Relaxed structures: ZrNbFe4

One point defect at a time was put into ZrNbFe4: Zr-on-Fe antisite; Nb-on-Fe antisite. The perfect cell has 24 atoms. Its lattice was held, and the atoms relaxed.

ZrNbFe4 (F-43m), spin-polarized, relaxed in PBE (VASP):
{"group": "F-43m", "cell": {"a": 6.913}, "sites": [["Fe", "16e", 0.1253, 0.1253, 0.1253], ["Nb", "4b", 0, 0, 0.5], ["Zr", "4d", 0.25, 0.25, 0.75]]}

A neutral Zr-on-Fe antisite in ZrNbFe4 (F-43m), 24-atom cell, spin-polarized, relaxed in PBE (VASP):
{"group": "R3m", "cell": {"a": 9.776, "c": 11.973}, "sites": [["Fe", "9b", 0.0003, 0.5001, 0.8745], ["Fe", "9b", 0.0865, 0.1729, 0.0477], ["Fe", "9b", 0.1729, 0.0865, 0.7027], ["Fe", "18c", 0.0844, 0.4172, 0.0415], ["Nb", "3a", 0, 0, 0.4965], ["Nb", "9b", 0.1733, 0.3465, 0.8332], ["Zr", "3a", 0, 0, 0.2538], ["Zr", "3a", 0, 0, 0.8742], ["Zr", "9b", 0.0103, 0.5052, 0.2506]]}

A neutral Nb-on-Fe antisite in ZrNbFe4 (F-43m), 24-atom cell, spin-polarized, relaxed in PBE (VASP):
{"group": "R3m", "cell": {"a": 9.776, "c": 11.973}, "sites": [["Fe", "9b", 0.0006, 0.5003, 0.8745], ["Fe", "9b", 0.0857, 0.1715, 0.045], ["Fe", "9b", 0.1717, 0.0858, 0.7049], ["Fe", "18c", 0.0846, 0.4173, 0.0417], ["Nb", "3a", 0, 0, 0.4972], ["Nb", "3a", 0, 0, 0.874], ["Nb", "9b", 0.1712, 0.3424, 0.8339], ["Zr", "3a", 0, 0, 0.2516], ["Zr", "9b", 0.0086, 0.5043, 0.2508]]}
